Orthorhombic GdY2Ni3Ga from first principles

The starting structure is that of Y3Co3Ga (Cmcm), with the Y on one of its sites replaced by Gd, and Co replaced by Ni.

Method
VASP relaxed the atoms and the lattice in PBE+U, with PBE PAW potentials (Ni_pv, Ga_d, Y_sv, Gd), a 520 eV cutoff, Gaussian smearing of 0.1 eV, U = 6 eV on Gd f and 7×7×2 k-points along the computed cell's own vectors. The spins are collinear and spin–orbit coupling is left out, so no moment has an orbital part. An atom's moment is the part within a sphere round it, so the atoms' moments needn't add up to the cell's. In a test, a search of spin orders like the one below ended with antiparallel spins for three in four known antiferromagnets, and with parallel ones for seven in eight ferromagnets.

Computing times, on virtual CPUs of a shared server
Method | k-points | Work | Runs | Total CPU time
PBE+U (VASP) | 7×7×2 | 1 cell of 14 atoms, relaxed | 6 | 59 h
A total includes any relaxation, mostly from another method's geometry, and further runs for band edges, spin states, other properties or references, whose cells and meshes can differ.

The PBE+U formation energy is against the pure elements, each relaxed by the same method, and has no fitted corrections. In a test on known compounds, such values lay typically 0.05 eV per atom from measured enthalpies, and over 0.18 in one case of ten. It doesn't show whether the crystal is stable against other compounds.

Structure
The crystal is orthorhombic, Cmcm (No. 63), with a = 4.115 Å, b = 9.892 Å, c = 13.235 Å. These and the sites are of the conventional cell, and the computed one has 14 atoms.

Element | Site | Position | Spin moment in PBE+U (μB)
Ni | 4c | 0, 0.2932, 1/4 | −0.06
Ni | 8f | 0, 0.4219, 0.0891 | −0.04
Ga | 4a | 0, 0, 0 | 0.00
Y | 8f | 0, 0.7128, 0.1030 | 0.01
Gd | 4c | 0, 0.0031, 3/4 | 6.94

Results
Property | Method and value
Net spin moment of the 14-atom cell | PBE+U gives 14.39 μB
Formation energy | PBE+U gives −0.507 eV/atom
Volume | PBE+U gives 19.24 Å³ per atom

In PBE+U the state given has parallel spins, and no gap or one of under 0.1 eV. Its spins started with sizes of 1.5 μB on Ni and 7 μB on Gd. The crystal was first relaxed from a start with the spin of Gd opposed to those of the 3d metals, and two other patterns of signs were then tried at that geometry. The first state is the one given. The nearest other had antiparallel spins that cancel, and lay within 1 meV per atom of Gd of it, above or below. So small a difference leaves the true order open. The relaxation kept the symmetry of the atoms and their starting spins. Any distortions of under 0.02 Å were then averaged out.